Relaxed structures: Be3CdS2Te2

Films of Be3CdS2Te2 with (11-20) faces were cut to different thicknesses. Each has the bulk's composition, and bare surfaces. Indices refer to the conventional cell of the ordered crystal (R3m). The in-plane lattice was held at the bulk's, and all atoms relaxed.

The (11-20) surface of Be3CdS2Te2 (R3m), 3.9 Å film, relaxed in PBE:
16
Lattice="13.077 0 0 -1.1738 6.6838 0 0 0 14.959" pbc="T T F"
S 0.981 1.567 6.184
Te 6.621 4.647 6.302
Te 2.992 6.401 6.261
S 10.037 3.192 6.913
Be 2.805 1.546 7.047
Be 5.218 6.389 7.14
Cd -0.559 3.197 7.244
Be 8.829 4.809 7.235
Be 9.416 1.467 7.724
Cd -1.145 6.539 7.715
Be 5.805 3.047 7.819
Be 2.218 4.888 7.912
S 9.45 6.534 8.046
Te 7.208 1.305 8.657
Te 3.579 3.059 8.698
S 0.394 4.909 8.775

The (11-20) surface of Be3CdS2Te2 (R3m), 5.9 Å film, relaxed in PBE:
24
Lattice="13.077 0 0 -1.1738 6.6838 0 0 0 16.9179" pbc="T T F"
S 0.851 1.245 6.233
Te 6.647 4.624 6.319
Te 2.96 6.243 6.284
S 9.944 3.096 6.684
Cd 12.447 3.159 6.737
Be 2.759 1.433 6.836
Be 5.251 6.452 6.882
Be 8.915 4.834 7.12
Cd 0.095 0.151 8.459
Te 7.187 1.39 8.459
Be 9.556 2.052 8.459
Te 3.575 3.022 8.459
Be 6.004 3.521 8.459
S 0.327 4.743 8.459
Be 2.369 5.158 8.459
S 9.44 6.348 8.459
Be 8.915 4.834 9.798
Be 5.251 6.452 10.035
Be 2.759 1.433 10.082
S 9.944 3.096 10.233
Cd 12.447 3.159 10.181
Te 6.647 4.624 10.598
Te 2.96 6.243 10.634
S 0.851 1.245 10.685

The (11-20) surface of Be3CdS2Te2 (R3m), 7.8 Å film, relaxed in PBE:
32
Lattice="13.077 0 0 -1.1738 6.6838 0 0 0 18.8769" pbc="T T F"
S 0.858 1.276 6.104
Te 6.672 4.616 6.284
Te 2.957 6.227 6.253
Be 2.744 1.412 6.809
Cd 12.442 3.106 6.841
S 9.94 3.069 6.867
Be 5.244 6.399 6.926
Be 8.866 4.792 7.272
Cd 0.067 0.112 8.227
Be 5.962 3.442 8.316
Te 3.552 2.982 8.427
Be 2.331 5.103 8.365
Te 7.166 1.328 8.503
Be 9.587 1.872 8.534
S 0.287 4.719 8.514
S 9.424 6.355 8.517
Be 9 5.214 10.343
S 0.874 1.377 10.363
S 10.011 3.014 10.36
Te 6.579 4.67 10.374
Be 2.918 1.761 10.512
Te 2.965 6.324 10.45
Be 6.549 0.1 10.561
Cd -0.52 3.454 10.649
Be 9.453 1.45 11.605
Be 5.831 3.057 11.951
S 9.353 6.411 12.009
Cd 11.855 6.448 12.036
Be 2.157 4.754 12.068
Te 7.259 1.275 12.592
Te 3.544 2.886 12.624
S 0.271 4.618 12.773

The (11-20) surface of Be3CdS2Te2 (R3m), 9.8 Å film, relaxed in PBE:
40
Lattice="13.077 0 0 -1.1738 6.6838 0 0 0 20.8359" pbc="T T F"
S 0.841 1.203 6.11
Te 2.975 6.216 6.214
Te 6.701 4.609 6.323
Be 2.739 1.379 6.779
Cd 12.421 3.048 6.761
S 9.932 3.057 6.944
Be 5.253 6.392 6.895
Be 8.869 4.786 7.364
Cd 0.052 0.107 8.292
Be 2.338 5.09 8.331
Te 3.544 2.966 8.387
Be 5.966 3.425 8.351
S 0.293 4.713 8.363
Te 7.167 1.321 8.46
Be 9.567 1.861 8.621
S 9.418 6.341 8.643
Be 6.501 0.051 10.418
S 0.817 1.34 10.418
Be 2.871 1.721 10.418
S 9.98 2.98 10.418
Cd -0.549 3.481 10.418
Te 6.569 4.637 10.418
Be 9.022 5.159 10.418
Te 2.935 6.293 10.418
Be 9.567 1.861 12.215
S 9.418 6.341 12.193
Te 7.167 1.321 12.376
Te 3.544 2.966 12.449
Cd 0.052 0.107 12.544
Be 5.966 3.425 12.485
S 0.293 4.713 12.472
Be 2.338 5.09 12.505
Be 8.869 4.786 13.472
S 9.932 3.057 13.892
Be 5.253 6.392 13.941
Be 2.739 1.379 14.057
Cd 12.421 3.048 14.075
Te 6.701 4.609 14.512
Te 2.975 6.216 14.621
S 0.841 1.203 14.726
